Relaxed structures from a DFT study of interstitial Ru in GeSe (Pnma)

They can include metastable forms and reference structures, such as a clean host or a free molecule. Learned potentials proposed many of the starting structures, and made any amorphous part.

A periodic cell (Ge24RuSe24, charge +2), relaxed in r2SCAN+rVV10 with forces of up to 0.16 eV/Å left:
49
Lattice="0 -3.7969 -9.0978 0 -11.3908 0 -10.9665 0 -4.5489" pbc="T T T"
Ge -10.721 -13.566 -12.978
Se -9.323 -8.374 -11.667
Se -9.55 -11.999 -11.518
Se -9.439 -4.77 -11.269
Ge -7.021 -12.292 -10.963
Ge -6.814 -8.396 -10.872
Ge -6.93 -4.578 -10.772
Ge -1.605 -12.383 -9.755
Ge -1.374 -8.62 -9.467
Se -7.273 -10.328 -9.312
Se -7.151 -6.551 -9.1
Se -7.282 -2.668 -9.136
Se -3.9 -12.447 -8.98
Se -3.86 -8.575 -8.993
Se -3.539 -4.823 -8.999
Ge -9.726 -10.306 -8.597
Ge -9.601 -6.568 -8.482
Ge -9.743 -2.804 -8.475
Ge -4.215 -10.472 -7.308
Ge -4.028 -6.671 -7.277
Ge -4.045 -2.987 -7.319
Se -9.175 -12.192 -6.955
Se -9.392 -8.515 -6.821
Se -1.559 -6.74 -6.765
Se -9.17 -4.651 -6.807
Se -1.734 -10.457 -6.743
Se -1.553 -2.798 -6.644
Ge -6.643 -4.828 -6.37
Ge -6.583 -12.266 -6.256
Ge -6.961 -8.758 -6.184
Ge -0.946 -4.891 -5.119
Ge -1.282 -12.235 -5.003
Ge -1.379 -8.591 -5.027
Se -6.745 -2.877 -4.669
Se -3.889 -8.598 -4.55
Se -7.075 -6.672 -4.639
Ru -9.871 -0.457 -4.61
Se -3.747 -12.409 -4.464
Se -7.53 -10.689 -4.538
Se -3.545 -4.808 -4.469
Ge -9.573 -6.421 -4.294
Ge -9.108 -2.675 -4.047
Ge -4.265 -6.677 -2.914
Ge -4.263 -10.513 -2.841
Ge -4.011 -2.957 -2.785
Se -1.765 -10.476 -2.236
Se -1.717 -6.674 -2.152
Se -1.512 -2.924 -2.145
Ge -1.156 -1.008 -0.64

A periodic cell (Ge48RuSe48), relaxed in r2SCAN+rVV10:
97
Lattice="-10.9665 0 9.0978 10.9665 0 9.0978 0 11.3908 9.0978" pbc="T T T"
Se -1.599 0.91 2.316
Ge -1.351 2.814 4.035
Se 3.854 0.961 4.51
Ge 1.309 0.893 5.036
Ge -3.991 0.892 6.34
Se 1.683 2.912 6.625
Se -1.563 4.854 6.705
Se -1.487 0.78 6.767
Se 1.655 6.625 6.771
Ge 4.174 2.844 7.406
Ge -0.305 3.411 8.379
Ge -1.346 6.674 8.493
Se -7.072 0.944 9.04
Se 3.621 0.989 9.057
Se -3.478 2.571 9.073
Se 3.972 4.743 9.066
Se -3.829 6.55 9.096
Ru -1.176 1.433 9.176
Se 7.105 2.796 9.155
Ge -9.587 0.946 9.629
Ge 1.513 4.893 9.748
Ge 1.353 8.538 9.688
Ge 1.135 0.992 9.79
Ge -4.408 0.872 10.698
Ge -3.972 4.535 10.729
Ge -4.116 8.453 10.81
Ge 6.871 0.897 10.875
Ge 6.866 4.703 10.863
Se -9.326 2.846 11.321
Se 1.647 10.453 11.337
Se 1.659 2.902 11.384
Se -1.539 4.705 11.403
Se -1.612 8.476 11.375
Se -1.836 0.997 11.523
Se 1.651 6.754 11.522
Ge -6.82 6.678 11.847
Ge -6.824 2.837 11.882
Ge 4.182 2.854 11.944
Ge 4.163 10.447 11.941
Ge 4.171 6.687 11.999
Ge -1.366 6.62 13.128
Ge -1.351 10.361 13.091
Ge -1.375 2.894 13.185
Se 3.878 0.944 13.633
Se -7.075 4.77 13.557
Se -3.882 6.566 13.624
Se -7.113 8.56 13.567
Se -3.876 2.85 13.722
Se 7.123 2.791 13.694
Se 3.886 4.744 13.66
Se 7.096 6.617 13.683
Se 3.911 8.586 13.697
Se -3.844 10.391 13.66
Ge -9.576 4.847 14.043
Ge 1.373 0.944 14.204
Ge 1.375 4.749 14.212
Ge 1.373 8.537 14.187
Ge -4.096 8.47 15.341
Ge -4.111 0.913 15.4
Ge -4.128 4.736 15.406
Ge 6.875 4.679 15.397
Ge 6.834 8.532 15.371
Se 1.643 2.844 15.909
Se 1.638 6.647 15.91
Se -1.614 8.424 15.883
Se 9.348 8.576 15.94
Se 1.593 10.451 15.896
Se -1.609 0.932 15.963
Se -1.619 4.699 15.969
Ge 4.152 2.85 16.432
Ge -6.798 6.653 16.445
Ge 4.149 6.673 16.467
Ge -6.803 10.404 16.455
Ge 4.071 10.498 16.46
Ge -1.351 6.615 17.635
Ge -1.362 2.812 17.68
Ge -1.466 10.389 17.709
Ge 9.594 10.435 17.674
Se 3.92 4.739 18.159
Se -3.852 6.593 18.249
Se -7.115 8.511 18.169
Se 3.85 8.584 18.161
Se -4.006 10.311 18.197
Se 7.086 10.407 18.24
Ge 1.401 4.741 18.695
Ge 1.327 8.556 18.697
Ge -4.161 8.472 19.952
Se 1.633 6.655 20.392
Se -1.596 4.711 20.513
Se -1.634 8.538 20.473
Se 1.548 10.45 20.46
Ge 4.099 10.479 20.987
Ge -1.354 6.625 22.202
Ge -1.287 10.384 22.181
Se -3.816 10.432 22.774
Ge 1.352 8.548 23.294
Se 1.635 10.434 24.998

A periodic cell (Ge48RuSe48), relaxed in r2SCAN+rVV10:
97
Lattice="-10.9665 0 9.0978 10.9665 0 9.0978 0 11.3908 9.0978" pbc="T T T"
Se -1.566 1.023 2.281
Ge -1.053 2.766 4.331
Se 3.821 0.967 4.553
Ge 1.256 0.974 5.139
Ge 1.501 4.752 5.248
Ge -4.105 1.002 6.252
Se 1.628 6.644 6.844
Se 1.592 2.854 6.869
Se -1.621 0.944 6.985
Se -1.644 4.702 7.032
Ge 4.129 2.826 7.406
Ge -1.417 2.809 8.725
Ge -1.403 6.628 8.663
Se 7.014 2.774 8.984
Se 3.831 0.929 9.098
Se -7.245 0.98 9.134
Se 3.851 4.744 9.105
Se -3.913 2.804 9.238
Se -3.893 6.642 9.208
Ge 1.321 0.929 9.68
Ge -9.826 0.953 9.729
Ge 1.331 4.734 9.698
Ge 1.293 8.553 9.701
Ge 6.693 4.697 10.652
Ge 6.91 0.946 10.812
Ge -4.143 0.901 10.939
Ge -4.129 4.733 10.919
Ge -4.125 8.554 10.879
Se -9.356 2.991 11.341
Se 1.629 2.83 11.377
Se 1.589 6.641 11.392
Se -1.625 8.557 11.433
Se 1.571 10.457 11.409
Se -1.631 0.89 11.489
Se -1.625 4.749 11.464
Ge 4.148 2.83 11.936
Ge 4.092 6.649 11.923
Ge 4.093 10.475 11.932
Ge -6.81 2.864 12.005
Ge -6.779 6.637 11.965
Ge -1.368 10.519 13.076
Ge -1.361 2.826 13.161
Ge -1.367 6.678 13.157
Se 3.881 0.928 13.63
Se 3.87 4.736 13.631
Se -7.106 8.544 13.636
Se 3.845 8.555 13.629
Se -3.877 10.53 13.615
Se -3.869 2.843 13.712
Se 7.256 2.896 13.695
Se -7.028 4.749 13.696
Se 7.119 6.534 13.683
Se -3.87 6.676 13.699
Ge 1.369 0.933 14.175
Ge 1.36 4.728 14.178
Ge 1.332 8.55 14.2
Ge -4.158 0.909 15.389
Ge 6.854 4.659 15.437
Ge -4.086 4.77 15.421
Ge 6.86 8.49 15.392
Ge -4.123 8.637 15.358
Se -1.654 0.9 15.904
Se 1.617 2.826 15.881
Se 1.614 6.634 15.881
Se -1.663 8.632 15.881
Se 1.59 10.438 15.924
Se -1.593 4.763 15.956
Se 9.341 8.465 15.956
Ge 4.125 6.66 16.426
Ge 4.117 2.788 16.465
Ge -6.807 6.667 16.524
Ge 4.101 10.427 16.487
Ge -6.875 10.472 16.551
Ge -1.423 2.841 17.649
Ge 9.609 10.427 17.628
Ge -1.381 6.669 17.683
Ge -1.39 10.402 17.687
Se 3.926 4.74 18.11
Se -3.957 6.702 18.106
Se 3.828 8.521 18.177
Se -7.155 8.553 18.225
Se 7.112 10.412 18.224
Se -3.895 10.421 18.309
Ge 1.442 4.776 18.625
Ge 1.307 8.521 18.755
Se -1.722 4.85 19.837
Ge -4.182 8.486 19.93
Se 1.674 6.564 20.439
Se 1.606 10.413 20.465
Se -1.627 8.478 20.576
Ge 4.127 10.428 21.006
Ru 0.047 4.655 21.602
Ge -1.57 6.384 21.879
Ge -1.394 10.4 22.32
Se -3.904 10.374 22.776
Ge 1.354 8.522 23.276
Se 1.601 10.414 24.975

A periodic cell (Ge24RuSe24), relaxed in r2SCAN+rVV10:
49
Lattice="0 -3.7969 -9.0978 0 -11.3908 0 -10.9665 0 -4.5489" pbc="T T T"
Ge -10.38 -9.639 -13.371
Ge -9.571 -6.571 -13.016
Se -9.463 -12.372 -11.363
Se -9.196 -4.673 -11.413
Se -9.308 -8.435 -11.331
Ge -6.961 -12.237 -10.848
Ge -6.816 -8.524 -10.813
Ge -6.719 -4.663 -10.82
Ge -1.7 -8.479 -9.607
Ge -1.311 -4.787 -9.564
Se -7.06 -6.589 -9.151
Se -7.235 -10.414 -9.12
Se -7.106 -2.772 -9.139
Se -3.527 -12.397 -8.963
Se -4.098 -8.608 -8.993
Se -3.803 -4.773 -8.996
Ge -9.561 -6.585 -8.716
Ge -9.574 -2.844 -8.595
Ge -9.717 -10.483 -8.524
Ge -4.09 -10.562 -7.272
Ge -4.263 -6.666 -7.333
Ge -4.006 -2.886 -7.283
Se -9.119 -8.473 -7.009
Se -9.264 -12.368 -6.869
Se -9.332 -4.77 -6.929
Se -1.595 -10.384 -6.733
Se -1.737 -6.702 -6.747
Se -1.546 -2.939 -6.739
Ge -6.754 -12.444 -6.309
Ge -6.583 -8.631 -6.247
Ge -6.907 -4.956 -6.191
Ge -1.011 -12.366 -5.17
Ge -1.342 -8.509 -5.023
Ge -1.393 -4.828 -5.015
Ru -9.787 -8.026 -4.679
Se -6.959 -10.558 -4.605
Se -7.424 -6.935 -4.59
Se -7.136 -2.927 -4.595
Se -3.615 -12.374 -4.509
Se -3.828 -8.601 -4.478
Se -3.896 -4.786 -4.527
Ge -9.443 -10.466 -4.132
Ge -4.223 -2.839 -2.891
Ge -4.056 -10.54 -2.812
Ge -4.292 -6.71 -2.825
Se -1.546 -10.464 -2.17
Se -1.804 -6.614 -2.195
Se -1.739 -2.846 -2.208
Ge -1.122 -8.505 -0.657

A periodic cell (Ge24RuSe24, charge -2), relaxed in r2SCAN+rVV10 with forces of up to 0.12 eV/Å left:
49
Lattice="0 -3.7969 -9.0978 0 -11.3908 0 -10.9665 0 -4.5489" pbc="T T T"
Ge -9.655 -10.4 -12.988
Ge -9.654 -6.602 -13.034
Se -9.214 -12.304 -11.372
Se -9.194 -8.481 -11.366
Se -9.182 -4.728 -11.421
Ge -6.655 -12.29 -10.789
Ge -6.613 -8.494 -10.739
Ge -6.523 -4.674 -10.614
Se -3.697 -4.838 -9.729
Ge -1.283 -12.389 -9.559
Ge -1.409 -8.599 -9.549
Se -7.068 -10.404 -9.104
Se -7.105 -6.613 -9.051
Se -7.123 -2.793 -9.055
Se -3.774 -12.469 -9.031
Se -3.861 -8.532 -8.996
Ge -9.593 -10.425 -8.611
Ge -9.638 -6.656 -8.571
Ge -9.68 -2.828 -8.577
Ru -5.457 -4.698 -8.049
Ge -4.108 -10.503 -7.458
Ge -4.443 -2.767 -7.097
Ge -4.377 -6.572 -6.952
Se -9.293 -12.322 -6.928
Se -9.265 -8.531 -6.895
Se -1.75 -6.59 -6.918
Se -9.356 -4.725 -6.887
Se -1.656 -10.481 -6.737
Se -1.872 -2.897 -6.739
Ge -6.665 -12.288 -6.268
Ge -6.727 -8.468 -6.262
Ge -6.96 -4.679 -6.199
Ge -1.366 -8.435 -5.171
Ge -1.414 -12.4 -5.062
Ge -1.377 -4.804 -5.14
Se -7.149 -6.586 -4.581
Se -7.142 -2.787 -4.607
Se -7.082 -10.357 -4.53
Se -3.747 -8.632 -4.472
Se -3.79 -4.908 -4.476
Se -3.821 -12.345 -4.316
Ge -9.536 -10.44 -3.973
Ge -4.077 -6.779 -2.812
Ge -4.042 -2.843 -2.587
Ge -3.988 -10.546 -2.519
Se -1.529 -3.003 -2.265
Se -1.46 -10.415 -2.235
Se -1.625 -6.713 -2.143
Ge -1.15 -1.022 -0.621

A periodic cell (Ge48RuSe48, charge -1, net moment 1 μB), relaxed in r2SCAN+rVV10:
97
Lattice="-10.9665 0 9.0978 10.9665 0 9.0978 0 11.3908 9.0978" pbc="T T T"
Se -1.604 1.031 2.278
Ge -1.109 2.821 4.297
Se 3.76 0.963 4.53
Ge 1.178 0.971 5.123
Ge 1.437 4.746 5.204
Ge -4.125 0.996 6.242
Se 1.558 2.852 6.833
Se 1.583 6.633 6.829
Se -1.646 0.927 6.966
Se -1.681 4.688 7.036
Ge 4.1 2.821 7.388
Ge -1.435 2.788 8.71
Ge -1.436 6.623 8.663
Se 6.992 2.754 8.986
Se 3.797 0.931 9.087
Se -7.231 0.953 9.091
Se 3.821 4.734 9.087
Se -3.925 2.789 9.237
Se -3.919 6.628 9.213
Ge -9.798 0.948 9.682
Ge 1.292 0.93 9.667
Ge 1.306 4.729 9.683
Ge 1.273 8.543 9.671
Ge 6.791 4.71 10.689
Ge 6.882 0.948 10.82
Ge -4.159 0.883 10.932
Ge -4.151 4.717 10.92
Ge -4.157 8.546 10.886
Se -9.37 2.96 11.316
Se 1.609 2.828 11.368
Se 1.585 6.639 11.367
Se -1.656 8.546 11.437
Se 1.563 10.449 11.364
Se -1.66 0.886 11.487
Se -1.654 4.724 11.476
Ge 4.135 2.826 11.917
Ge 4.093 6.649 11.918
Ge 4.078 10.473 11.923
Ge -6.837 2.848 11.981
Ge -6.817 6.624 11.95
Ge -1.406 10.526 13.064
Ge -1.407 2.8 13.183
Ge -1.402 6.665 13.165
Se 3.845 0.917 13.608
Se 3.85 4.733 13.617
Se -7.16 8.529 13.609
Se 3.815 8.557 13.619
Se -3.909 10.52 13.607
Se -3.905 2.82 13.724
Se 7.217 2.888 13.681
Se -7.084 4.737 13.675
Se 7.169 6.504 13.671
Se -3.897 6.654 13.717
Ge 1.327 0.929 14.149
Ge 1.335 4.73 14.163
Ge 1.298 8.55 14.195
Ge 6.805 8.431 15.338
Ge -4.146 0.847 15.382
Ge 6.812 4.67 15.409
Ge -4.123 8.625 15.366
Ge -4.077 4.742 15.457
Se -1.687 0.836 15.845
Se 1.595 2.817 15.855
Se 1.602 6.632 15.867
Se -1.675 8.61 15.884
Se 1.567 10.431 15.92
Se -1.599 4.74 15.985
Se 9.298 8.451 15.972
Ge 4.095 2.777 16.419
Ge 4.113 6.665 16.416
Ge -6.849 6.65 16.497
Ge -6.896 10.441 16.495
Ge 4.081 10.428 16.475
Ge 9.558 10.436 17.605
Ge -1.409 10.377 17.677
Ge -1.424 2.858 17.766
Ge -1.408 6.61 17.765
Se 3.906 4.722 18.077
Se -3.973 6.689 18.106
Se -7.18 8.545 18.19
Se 3.789 8.519 18.163
Se 7.068 10.402 18.24
Se -3.903 10.399 18.314
Ge 1.427 4.758 18.61
Ge 1.256 8.523 18.742
Se -1.671 4.717 19.718
Ge -4.147 8.461 19.96
Se 1.631 6.551 20.411
Se 1.578 10.418 20.451
Se -1.632 8.425 20.562
Ge 4.1 10.416 20.988
Ru -0.039 4.724 21.544
Ge -1.301 6.583 22.342
Ge -1.431 10.357 22.273
Se -3.939 10.319 22.722
Ge 1.286 8.503 23.28
Se 1.564 10.416 24.962

A periodic cell (Ge24RuSe24, charge -1, net moment 1 μB), relaxed in r2SCAN+rVV10 with forces of up to 0.18 eV/Å left:
49
Lattice="0 -3.7969 -9.0978 0 -11.3908 0 -10.9665 0 -4.5489" pbc="T T T"
Ge -9.671 -10.393 -13.072
Se -9.271 -4.685 -11.535
Se -9.427 -12.379 -11.413
Se -9.379 -8.413 -11.413
Ge -6.901 -12.26 -11.09
Ge -6.885 -8.533 -11.017
Ge -6.836 -4.634 -10.822
Ge -1.387 -12.374 -9.631
Se -7.132 -10.425 -9.293
Se -7.183 -6.506 -9.18
Se -7.181 -2.792 -9.155
Se -3.73 -8.607 -9.072
Se -3.812 -4.818 -9.071
Se -3.85 -12.386 -9.021
Ge -9.557 -10.459 -8.605
Ge -9.605 -6.586 -8.51
Ge -9.567 -2.991 -8.48
Ge -3.926 -6.735 -7.472
Ge -4.137 -10.477 -7.356
Ge -4.241 -2.959 -7.355
Se -9.293 -12.343 -6.913
Se -9.173 -8.533 -6.917
Se -1.543 -6.672 -6.778
Ge -6.542 -4.897 -6.753
Se -1.632 -10.486 -6.74
Se -9.168 -4.835 -6.728
Se -1.695 -2.886 -6.723
Ge -6.687 -8.566 -6.489
Ge -6.813 -12.348 -6.278
Ru -5.444 -6.746 -5.652
Ge -1.248 -8.574 -5.089
Ge -1.323 -4.758 -5.076
Ge -1.36 -12.392 -5.012
Se -7.119 -10.353 -4.689
Se -7.035 -2.89 -4.697
Se -3.886 -12.387 -4.588
Se -3.796 -8.573 -4.586
Se -3.867 -4.878 -4.561
Ge -9.619 -10.398 -4.094
Ge -9.482 -2.812 -4.123
Se -7.146 -6.584 -3.883
Ge -4.437 -2.906 -2.955
Ge -4.367 -10.503 -2.925
Ge -4.244 -6.764 -2.905
Se -1.814 -2.905 -2.32
Se -1.809 -10.458 -2.249
Se -1.681 -6.696 -2.208
Ge -1.331 -0.993 -0.686
Ge -1.244 -4.746 -0.644

A periodic cell (Ge48RuSe48, charge +1, net moment 1 μB), relaxed in r2SCAN+rVV10:
97
Lattice="-10.9665 0 9.0978 10.9665 0 9.0978 0 11.3908 9.0978" pbc="T T T"
Se -1.676 0.967 2.333
Ge -1.41 2.888 4.003
Se 3.81 0.896 4.552
Ge 1.319 4.705 5.044
Ge 1.3 0.87 5.103
Ge -4.193 0.952 6.299
Se -1.675 0.97 6.826
Se 1.547 2.83 6.769
Se 1.549 6.61 6.757
Se -1.899 4.764 6.855
Ge 4.057 2.874 7.338
Ge -1.438 2.868 8.539
Ge -1.355 6.639 8.492
Se -7.147 0.877 9.053
Se 3.811 1.001 9.055
Se -3.924 2.829 9.122
Se 7.066 2.847 9.095
Se 3.811 4.752 9.05
Se -3.854 6.709 9.294
Ge 1.304 0.954 9.63
Ge 1.313 4.727 9.623
Ge 1.303 8.539 9.616
Ge -9.654 0.906 9.678
Ge -4.183 0.91 10.791
Ge 6.785 0.965 10.806
Ge 6.796 4.74 10.788
Ge -4.23 4.653 10.882
Ge -4.136 8.666 10.966
Se -1.656 0.942 11.341
Se 1.617 2.85 11.334
Se 1.564 6.658 11.302
Se -9.372 2.813 11.356
Se -1.685 4.739 11.38
Se -1.636 8.567 11.438
Se 1.574 10.389 11.374
Ge 4.067 6.686 11.837
Ge -6.88 2.782 11.939
Ge 4.143 2.812 11.928
Ge -6.87 6.631 11.898
Ge 4.081 10.425 11.913
Ge -1.381 2.832 13.057
Ge -1.402 6.629 13.106
Ge -1.369 10.475 13.147
Se 3.608 4.798 13.498
Se 7.006 2.85 13.634
Se -7.147 4.725 13.602
Se 7.108 6.655 13.591
Se -7.132 8.525 13.609
Se 3.892 8.506 13.61
Se 3.788 0.966 13.651
Se -3.892 2.832 13.662
Se -3.903 6.633 13.663
Se -3.886 10.453 13.704
Ge 1.258 0.879 14.16
Ge 1.007 4.688 14.327
Ge 1.464 8.322 14.307
Ge 6.608 4.752 15.208
Ge 6.946 8.571 15.225
Ge -4.186 0.95 15.365
Ge -4.163 4.733 15.355
Ge -4.146 8.528 15.385
Ru 4.313 5.215 15.843
Se -1.685 0.927 15.928
Se 1.376 2.724 15.922
Se -1.64 4.741 15.948
Se 1.995 6.36 15.949
Se -1.623 8.524 15.919
Se 9.354 8.543 15.931
Se 1.608 10.361 15.918
Ge -6.91 6.632 16.432
Ge -6.894 10.405 16.427
Ge 3.866 2.829 16.465
Ge 4.097 10.534 16.462
Ge 5.173 7.195 16.698
Ge -1.374 2.822 17.645
Ge -1.372 10.448 17.612
Ge -1.392 6.647 17.652
Ge 9.598 10.463 17.655
Se -7.159 8.526 18.133
Se -3.895 6.633 18.179
Se -3.885 10.429 18.162
Se 7.1 10.44 18.234
Se 3.951 4.598 18.277
Se 3.946 8.695 18.255
Ge 1.427 4.717 18.684
Ge 1.377 8.472 18.676
Ge -4.169 8.538 19.867
Se 1.602 6.614 20.41
Se -1.651 8.539 20.434
Se 1.594 10.412 20.392
Se -1.655 4.74 20.453
Ge 4.101 10.455 21.034
Ge -1.323 6.642 22.13
Ge -1.349 10.443 22.122
Se -3.896 10.475 22.694
Ge 1.331 8.504 23.232
Se 1.563 10.39 24.953

A periodic cell (Ge48RuSe48, charge +1, net moment 1 μB), relaxed in r2SCAN+rVV10:
97
Lattice="-10.9665 0 9.0978 10.9665 0 9.0978 0 11.3908 9.0978" pbc="T T T"
Se -1.568 0.997 2.342
Ge -1.233 2.765 4.151
Se 3.814 0.947 4.547
Ge 1.31 0.962 5.131
Ge 1.514 4.725 5.282
Ge -4.126 0.977 6.242
Se -1.627 0.985 6.882
Se 1.613 2.833 6.881
Se 1.615 6.62 6.864
Se -1.639 4.731 7.02
Ge 4.154 2.808 7.431
Ge -1.412 2.822 8.68
Ge -1.411 6.632 8.675
Se 7.019 2.755 9.007
Se 3.825 0.905 9.116
Se -7.272 0.959 9.132
Se 3.858 4.731 9.117
Se -3.904 2.803 9.205
Se -3.901 6.639 9.2
Ge -9.815 0.929 9.735
Ge 1.307 0.907 9.675
Ge 1.328 4.722 9.686
Ge 1.296 8.528 9.701
Ge 6.655 4.7 10.641
Ge 6.864 0.943 10.83
Ge -4.139 0.893 10.898
Ge -4.141 4.723 10.899
Ge -4.135 8.54 10.894
Se -9.353 2.977 11.349
Se 1.594 2.817 11.37
Se -1.638 4.724 11.443
Se 1.588 6.618 11.388
Se 1.573 10.433 11.41
Se -1.638 0.883 11.466
Se -1.631 8.535 11.451
Ge 4.099 2.816 11.922
Ge 4.089 6.63 11.923
Ge 4.093 10.447 11.92
Ge -6.805 2.858 12.001
Ge -6.804 6.602 11.983
Ge -1.369 2.811 13.143
Ge -1.387 10.436 13.149
Ge -1.371 6.635 13.154
Se 3.859 0.913 13.618
Se 3.859 4.718 13.627
Se -7.124 8.512 13.642
Se 3.846 8.536 13.623
Se -3.897 10.491 13.623
Se -3.877 2.818 13.703
Se 7.231 2.905 13.674
Se -7.031 4.726 13.712
Se 7.122 6.543 13.679
Se -3.876 6.64 13.704
Ge 1.347 0.913 14.185
Ge 1.345 4.713 14.18
Ge 1.336 8.523 14.176
Ge -4.153 0.891 15.384
Ge -4.094 4.735 15.417
Ge 6.867 4.691 15.447
Ge 6.853 8.492 15.383
Ge -4.137 8.59 15.37
Se -1.651 0.885 15.9
Se 1.604 2.811 15.883
Se 1.599 6.625 15.88
Se -1.656 8.605 15.854
Se 1.584 10.436 15.893
Se -1.595 4.731 15.953
Se 9.336 8.464 15.964
Ge 4.108 6.65 16.426
Ge 4.104 2.765 16.457
Ge -6.815 6.651 16.527
Ge 4.093 10.403 16.512
Ge -6.887 10.456 16.546
Ge -1.413 2.815 17.639
Ge -1.356 10.421 17.599
Ge 9.621 10.407 17.616
Ge -1.379 6.643 17.667
Se 3.924 4.72 18.1
Se -3.955 6.69 18.09
Se -7.151 8.543 18.228
Se 3.769 8.491 18.19
Se -3.863 10.427 18.255
Se 7.121 10.409 18.257
Ge 1.448 4.726 18.593
Ge 1.245 8.492 18.788
Se -1.737 4.854 19.861
Ge -4.181 8.496 19.884
Se 1.631 6.483 20.448
Se 1.575 10.392 20.477
Se -1.624 8.477 20.557
Ge 4.096 10.397 21.007
Ru 0.067 4.643 21.625
Ge -1.563 6.396 21.877
Ge -1.392 10.402 22.3
Se -3.901 10.369 22.766
Ge 1.342 8.497 23.291
Se 1.588 10.393 24.988

A periodic cell (Ge48RuSe48, charge +1, net moment 1 μB), relaxed in r2SCAN+rVV10:
97
Lattice="-10.9665 0 9.0978 10.9665 0 9.0978 0 11.3908 9.0978" pbc="T T T"
Se -1.634 0.917 2.351
Ge -1.375 2.823 4.047
Se 3.854 0.924 4.514
Ge 1.339 0.932 5.078
Ge 1.343 4.737 5.086
Ge -4.128 0.868 6.261
Se -1.652 0.859 6.74
Se 1.609 2.825 6.783
Se 1.607 6.644 6.79
Se -1.594 4.734 6.857
Ge 4.117 2.799 7.331
Ge -1.424 6.651 8.544
Ge -1.383 2.829 8.577
Se -3.957 2.765 8.984
Se 3.934 4.732 9.002
Se -3.961 6.708 8.992
Se -7.145 0.918 9.124
Se 3.781 0.958 9.095
Se 7.063 2.825 9.2
Ge 1.455 4.721 9.49
Ge -9.66 0.928 9.686
Ge 1.256 0.952 9.686
Ge 1.185 8.531 9.718
Ge -4.341 4.76 10.62
Ge -4.172 0.953 10.781
Se -1.749 4.622 10.761
Ge -4.103 8.518 10.828
Ge 6.833 0.917 10.895
Ge 6.833 4.744 10.899
Se 1.632 2.965 11.345
Se 1.619 6.477 11.338
Se -1.618 0.985 11.448
Se -9.385 2.836 11.382
Se -1.581 8.462 11.438
Se 1.572 10.416 11.396
Ge -6.883 2.836 11.913
Ge -6.868 6.646 11.923
Ge 4.095 10.406 11.907
Ge 4.162 2.865 11.985
Ge 4.161 6.612 11.989
Ru 0.068 4.815 12.523
Ge -1.575 3.07 12.758
Ge -1.394 10.403 13.144
Ge -1.228 6.689 13.26
Se 3.849 0.946 13.641
Se -7.112 4.742 13.626
Se -7.108 8.548 13.622
Se 3.828 8.518 13.638
Se -3.904 10.352 13.614
Se 7.087 2.824 13.694
Se -3.852 2.908 13.682
Se 3.939 4.742 13.708
Se -3.733 6.55 13.663
Se 7.101 6.641 13.706
Ge 1.35 0.956 14.19
Ge 1.318 8.495 14.217
Ge 1.517 4.73 14.374
Ge -4.131 8.473 15.331
Ge -4.097 0.96 15.388
Ge 6.877 4.724 15.418
Ge -4.103 4.769 15.44
Ge 6.816 8.565 15.383
Se 9.32 8.578 15.904
Se 1.575 10.411 15.893
Se -1.615 1 15.966
Se 1.623 2.837 15.956
Se 1.614 6.624 15.973
Se -1.633 8.475 15.97
Se -1.646 4.739 16.119
Ge 4.164 2.815 16.524
Ge -6.857 6.685 16.452
Ge 4.157 6.66 16.526
Ge -6.871 10.397 16.543
Ge 4.081 10.441 16.504
Ge -1.353 10.44 17.583
Ge 9.624 10.448 17.619
Ge -1.413 2.833 17.775
Ge -1.418 6.647 17.776
Se 3.861 4.735 18.211
Se -7.236 8.499 18.228
Se 3.822 8.555 18.213
Se -3.858 10.423 18.244
Se -3.909 6.667 18.304
Se 7.123 10.441 18.259
Ge 1.324 4.74 18.792
Ge 1.306 8.548 18.776
Ge -4.121 8.572 19.997
Se -1.629 4.743 20.534
Se 1.596 6.644 20.475
Se 1.586 10.45 20.48
Se -1.619 8.578 20.557
Ge 4.106 10.449 21.006
Ge -1.358 6.654 22.24
Ge -1.389 10.454 22.296
Se -3.899 10.479 22.763
Ge 1.35 8.541 23.284
Se 1.601 10.455 24.987

A periodic cell (Ge24RuSe24), relaxed in r2SCAN+rVV10 with forces of up to 0.12 eV/Å left:
49
Lattice="0 -3.7969 -9.0978 0 -11.3908 0 -10.9665 0 -4.5489" pbc="T T T"
Ge -9.698 -14.238 -13.111
Ge -9.379 -10.172 -12.743
Se -9.434 -4.752 -11.494
Se -9.306 -12.246 -11.441
Ge -6.95 -4.632 -10.887
Ge -6.785 -12.229 -10.779
Se -9.146 -8.513 -10.817
Ge -6.526 -8.42 -10.631
Ge -1.378 -12.404 -9.578
Se -7.194 -2.745 -9.179
Se -3.864 -12.436 -9.045
Se -7.026 -10.41 -9.006
Se -3.965 -8.622 -9.05
Se -6.998 -6.438 -9.049
Se -3.712 -4.853 -9.045
Ge -9.573 -10.296 -8.743
Ge -9.498 -6.545 -8.644
Ge -9.655 -2.733 -8.561
Ru -0.1 -8.544 -7.9
Ge -4.279 -10.564 -7.359
Ge -4.183 -6.709 -7.391
Ge -4.131 -2.986 -7.355
Se -9.363 -8.445 -6.956
Se -9.363 -12.259 -6.876
Se -9.313 -4.629 -6.923
Se -1.736 -10.42 -6.763
Se -1.618 -2.86 -6.813
Se -1.661 -6.859 -6.744
Ge -6.94 -8.536 -6.305
Ge -6.96 -12.394 -6.165
Ge -6.862 -4.541 -6.232
Ge -1.057 -4.786 -5.224
Ge -1.263 -12.357 -5.125
Ge -1.413 -8.66 -4.967
Se -7.236 -10.396 -4.587
Se -7.162 -6.537 -4.636
Se -3.639 -4.843 -4.595
Se -3.775 -12.411 -4.524
Se -3.918 -8.634 -4.441
Ge -9.975 -2.91 -4.425
Se -7.369 -2.876 -4.423
Ge -4.195 -6.659 -2.878
Ge -4.111 -2.968 -2.945
Ge -4.185 -10.571 -2.772
Se -1.692 -10.473 -2.185
Se -1.719 -6.719 -2.225
Se -1.625 -2.926 -2.228
Ge -1.545 -4.848 -0.647
Ge -1.188 -1.02 -0.549
